Relaxed structures: PtRuNi2Si2

In PtRuNi2Si2, a fraction x of the Pt atoms was replaced by Ir. Every composition used one cell of 12 atoms with 2 of these sites, and the atoms and the lattice relaxed.

IrPtRu2Ni4Si4 (I4mm), spin-polarized, relaxed in PBEsol (our DFT code):
{"group": "I4mm", "cell": {"a": 4.932, "c": 11.99}, "sites": [["Ir", "2a", 0, 0, 0.3249], ["Ni", "8c", 0.25, 0.25, 0.0002], ["Pt", "2a", 0, 0, 0.8206], ["Ru", "4b", 0, 0.5, 0.1774], ["Si", "2a", 0, 0, 0.1279], ["Si", "2a", 0, 0, 0.6235], ["Si", "4b", 0, 0.5, 0.3727]]}

IrPtRu2Ni4Si4 (I4mm), spin-polarized, relaxed in rev-vdW-DF2 (VASP):
{"group": "I4mm", "cell": {"a": 4.966, "c": 12.082}, "sites": [["Ir", "2a", 0, 0, 0.3245], ["Ni", "8c", 0.2499, 0.2499, 0.0003], ["Pt", "2a", 0, 0, 0.8202], ["Ru", "4b", 0, 0.5, 0.1777], ["Si", "2a", 0, 0, 0.1278], ["Si", "2a", 0, 0, 0.6234], ["Si", "4b", 0, 0.5, 0.3727]]}

IrPtRu2Ni4Si4 (I4mm), spin-polarized, relaxed in HSE06 (our DFT code) (doubtful):
{"group": "I4mm", "cell": {"a": 4.923, "c": 12.112}, "sites": [["Ir", "2a", 0, 0, 0.324], ["Ni", "8c", 0.2497, 0.2497, 0.0009], ["Pt", "2a", 0, 0, 0.8186], ["Ru", "4b", 0, 0.5, 0.1771], ["Si", "2a", 0, 0, 0.1286], ["Si", "2a", 0, 0, 0.6236], ["Si", "4b", 0, 0.5, 0.3727]]}

IrRuNi2Si2 (P4mm), spin-polarized, relaxed in r2SCAN (our DFT code) (doubtful: the cells may be in different spin or electronic states, so their differences needn't come from the stated change):
{"group": "P4mm", "cell": {"a": 3.494, "c": 6.01}, "sites": [["Ir", "1a", 0, 0, 0.6474], ["Ni", "2c", 0, 0.5, 0.0011], ["Ru", "1b", 0.5, 0.5, 0.3506], ["Si", "1a", 0, 0, 0.2546], ["Si", "1b", 0.5, 0.5, 0.7431]]}

IrRuNi2Si2 (P4mm), spin-polarized, relaxed in PBEsol (our DFT code):
{"group": "P4mm", "cell": {"a": 3.484, "c": 5.971}, "sites": [["Ir", "1b", 0.5, 0.5, 0.6481], ["Ni", "2c", 0, 0.5, 0.0002], ["Ru", "1a", 0, 0, 0.3522], ["Si", "1a", 0, 0, 0.7428], ["Si", "1b", 0.5, 0.5, 0.2544]]}
